Relaxed structures: HfNbGe4

Biaxial strain was applied to HfNbGe4 in the (001) plane. Positive strain is tensile. Indices refer to the conventional cell of the ordered crystal (F222). The atoms and the rest of the lattice relaxed, so that the only stress is the imposed one.

HfNbGe4 (F222), -3% biaxial strain in the (001) plane, relaxed in PBE (GPAW):
{"group": "F222", "cell": {"a": 5.006, "b": 8.568, "c": 9.183}, "sites": [["Ge", "8f", 0, 0.1618, 0], ["Ge", "8i", 0.25, 0.0901, 0.25], ["Hf", "4d", 0.25, 0.25, 0.75], ["Nb", "4b", 0, 0, 0.5]]}

HfNbGe4 (F222), -1.5% biaxial strain in the (001) plane, relaxed in PBE (GPAW):
{"group": "F222", "cell": {"a": 5.084, "b": 8.7, "c": 9.113}, "sites": [["Ge", "8f", 0, 0.1621, 0], ["Ge", "8i", 0.25, 0.09, 0.25], ["Hf", "4d", 0.25, 0.25, 0.75], ["Nb", "4b", 0, 0, 0.5]]}

HfNbGe4 (F222), +1.5% biaxial strain in the (001) plane, relaxed in PBE (GPAW):
{"group": "F222", "cell": {"a": 5.239, "b": 8.965, "c": 8.972}, "sites": [["Ge", "8f", 0, 0.1631, 0], ["Ge", "8i", 0.25, 0.0886, 0.25], ["Hf", "4d", 0.25, 0.25, 0.75], ["Nb", "4b", 0, 0, 0.5]]}

HfNbGe4 (F222), +3% biaxial strain in the (001) plane, relaxed in PBE (GPAW):
{"group": "F222", "cell": {"a": 5.316, "b": 8.921, "c": 9.098}, "sites": [["Ge", "8g", 0, 0, 0.1637], ["Ge", "8h", 0.25, 0.25, 0.5876], ["Hf", "4c", 0.25, 0.25, 0.25], ["Nb", "4b", 0, 0, 0.5]]}

HfNbGe4 (F222), +3% biaxial strain in the (001) plane, other dimensions held, relaxed in PBE (GPAW):
{"group": "F222", "cell": {"a": 5.316, "b": 9.038, "c": 9.098}, "sites": [["Ge", "8g", 0, 0, 0.1639], ["Ge", "8h", 0.25, 0.25, 0.5877], ["Hf", "4c", 0.25, 0.25, 0.25], ["Nb", "4b", 0, 0, 0.5]]}
